Computed properties of Au4PBr (P6mm)

This crystal was modelled from Cu4PBr (P6mm; itself made from Cu2Te by substitution) by replacing Cu by Au.

How was it computed?
Structure relaxed by PBE+D3(BJ) in the program GPAW.

Computing times, on virtual CPUs of a shared server
Method | k-points | One run
PBE+D3(BJ) (GPAW) | 8×8×4 | 3.1 min on 2 CPUs
r2SCAN+rVV10 (VASP) | 8×8×4 | not given
HSE06 (VASP) | 4×4×2 | not given
One run is the wall time to compute the 6-atom cell from scratch, at fixed geometry with those k-points, plus any analysis of its bands, orbitals and charges, which differs between methods.

A machine-learned potential finds that this structure, once disturbed, distorts and gains at least 214 meV per atom. The density of states is a broadened average over interpolated bands, and can be 20% or more from the value at the Fermi level itself. The formation energy's elemental references include the Br2 molecule and orthorhombic P.

Where are the atoms?
data_Au4PBr
_symmetry_space_group_name_H-M 'P6mm'
_symmetry_Int_Tables_number 183
_cell_length_a 4.616
_cell_length_b 4.616
_cell_length_c 7.735
_cell_angle_alpha 90
_cell_angle_beta 90
_cell_angle_gamma 120
loop_
_atom_site_label
_atom_site_fract_x
_atom_site_fract_y
_atom_site_fract_z
P1 0 0 0.7263
Au1 0.3333 0.6667 0.1461
Au2 0.3333 0.6667 0.7766
Br1 0 0 0.4283

What is known of its stability?
In PBE+D3(BJ) it is unstable against its elements.

What does the calculation predict?
Formation energy (eV/atom): PBE+D3(BJ) gives 0.357
Volume per atom (Å³): PBE+D3(BJ) gives 23.79
Density of states at E_F (states/eV per atom): PBE+D3(BJ) gives 0.27

It has no band gap in PBE+D3(BJ), and the states at the Fermi level are mainly Au d and Au s. Local-orbital vdW-DF2 in the program SIESTA disagrees on the volume per atom, giving 27.84 Å³.